Relaxed structures: InSiTe3

In InSiTe3, one Te atom in 18 was replaced by Mn or Sn. All runs used one cell of 30 atoms, in which the atoms and the lattice relaxed.

Mn substituting for Te in InSiTe3 (P-31m), 1 in 18, spin-polarized, relaxed in r2SCAN+D3(BJ):
30
Lattice="3.3816 -6.2101 -7.1737 -7.0245 0 -7.3088 3.3816 6.2101 -7.1737" pbc="T T T"
Si 0.37 0 -20.552
Te 1.056 -2.035 -16.291
Te -2.551 0 -16.299
Te 1.056 2.035 -16.291
Te 4.389 0 -16.113
Si -0.175 0 -15.518
In -0.517 -3.844 -14.723
In -0.517 3.844 -14.723
In 3.323 -2.055 -14.241
In 3.323 2.055 -14.241
Si -0.164 0 -13.201
Te -1.396 -2.049 -12.496
Te -1.396 2.049 -12.496
Te 2.202 0 -12.383
Te 4.329 -4.04 -9.306
Te 4.329 4.04 -9.306
Te -2.548 0 -9.068
Te 0.997 -2.061 -8.977
Te 0.997 2.061 -8.977
Si -0.204 0 -8.213
In 3.296 -2.04 -7.117
In 3.296 2.04 -7.117
Mn -3.441 0 -6.23
Si -0.185 0 -5.9
Te 2.461 -4.232 -5.333
Te 2.461 4.232 -5.333
Te -1.579 -1.953 -5.225
Te 2.224 0 -5.204
Te -1.579 1.953 -5.225
Si 0.062 0 -1.164

Mn substituting for Te in InSiTe3 (P-31m), 1 in 18, spin-polarized, relaxed in rVV10:
30
Lattice="3.4135 -6.363 -7.0348 -7.1192 0 -7.1806 3.4135 6.363 -7.0348" pbc="T T T"
Si 0.493 0 -20.178
Te 1.11 -2.04 -16.057
Te -2.575 0 -16.074
Te 1.11 2.04 -16.057
Te 4.463 0 -15.856
Si -0.169 0 -15.242
In -0.522 -3.882 -14.484
In -0.522 3.882 -14.484
In 3.407 -2.07 -13.899
In 3.407 2.07 -13.899
Si -0.145 0 -12.887
Te -4.48 -4.386 -12.288
Te -4.48 4.386 -12.288
Te -1.44 -2.07 -12.174
Te -1.44 2.07 -12.174
Te 2.224 0 -11.951
Te 4.363 -4.134 -9.24
Te 4.363 4.134 -9.24
Te -2.672 0 -8.969
Te 0.945 -2.098 -8.915
Te 0.945 2.098 -8.915
Si -0.26 0 -8.123
In 3.287 -2.081 -6.99
In 3.287 2.081 -6.99
Mn -3.573 0 -6.136
Si -0.295 0 -5.774
Te -1.763 -1.957 -5.059
Te -1.763 1.957 -5.059
Te 2.151 0 -5.04
Si 0.109 0 -1.2

Sn substituting for Te in InSiTe3 (P-31m), 1 in 18, relaxed in r2SCAN+D3(BJ):
30
Lattice="3.5115 -6.0746 -7.1388 -7.1752 0 -7.2157 3.5115 6.0746 -7.1388" pbc="T T T"
Si -0.193 0 -20.08
Sn 2.176 0 -18.814
Te 1.075 -2.079 -16.293
Te -2.51 0 -16.251
Te 1.075 2.079 -16.293
Te -2.445 -4.086 -16.187
Te -2.445 4.086 -16.187
Te 4.713 0 -16.139
Si -0.112 0 -15.534
In -3.632 -2.056 -14.364
In -3.632 2.056 -14.364
Si -0.111 0 -13.228
Te -1.296 -2.115 -12.499
Te 2.275 0 -12.493
Te -1.296 2.115 -12.499
Te -2.294 0 -9.303
Te 1.23 -2.087 -9.107
Te 1.23 2.087 -9.107
Si 0.041 0 -8.417
In -0.087 -4.039 -7.25
In -0.087 4.039 -7.25
In -3.642 -1.681 -7.184
In -3.642 1.681 -7.184
Si 0.001 0 -6.105
Te -1.289 -2.009 -5.364
Te -1.289 2.009 -5.364
Te 2.17 -3.963 -5.271
Te 2.374 0 -5.299
Te 2.17 3.963 -5.271
Si 0.013 0 -0.913

Sn substituting for Te in InSiTe3 (P-31m), 1 in 18, relaxed in rVV10:
30
Lattice="3.5907 -6.3169 -6.9429 -7.3123 0 -7.0055 3.5907 6.3169 -6.9429" pbc="T T T"
Si -0.049 0 -19.482
Sn 2.423 0 -18.157
Te 1.241 -1.992 -16.017
Te 1.241 1.992 -16.017
Te -2.571 -4.204 -15.903
Te -2.565 0 -15.92
Te -2.571 4.204 -15.903
Te 4.888 0 -15.702
Si -0.14 0 -15.164
Si -0.065 0 -12.816
Te -1.318 -2.106 -12.061
Te -1.318 2.106 -12.061
Te 2.33 0 -11.982
Te -2.454 0 -9.116
Te 1.134 -2.122 -8.933
Te 1.134 2.122 -8.933
Si -0.065 0 -8.189
In -3.617 -2.161 -7.229
In -3.617 2.161 -7.229
In 3.532 -2.097 -6.951
In 3.532 2.097 -6.951
In 0.027 -4.217 -6.913
In 0.027 4.217 -6.913
Si -0.132 0 -5.827
Te 2.359 -4.175 -4.959
Te -1.399 -2.076 -5.044
Te 2.291 0 -5.031
Te -1.399 2.076 -5.044
Te 2.359 4.175 -4.959
Si 0.112 0 -0.956
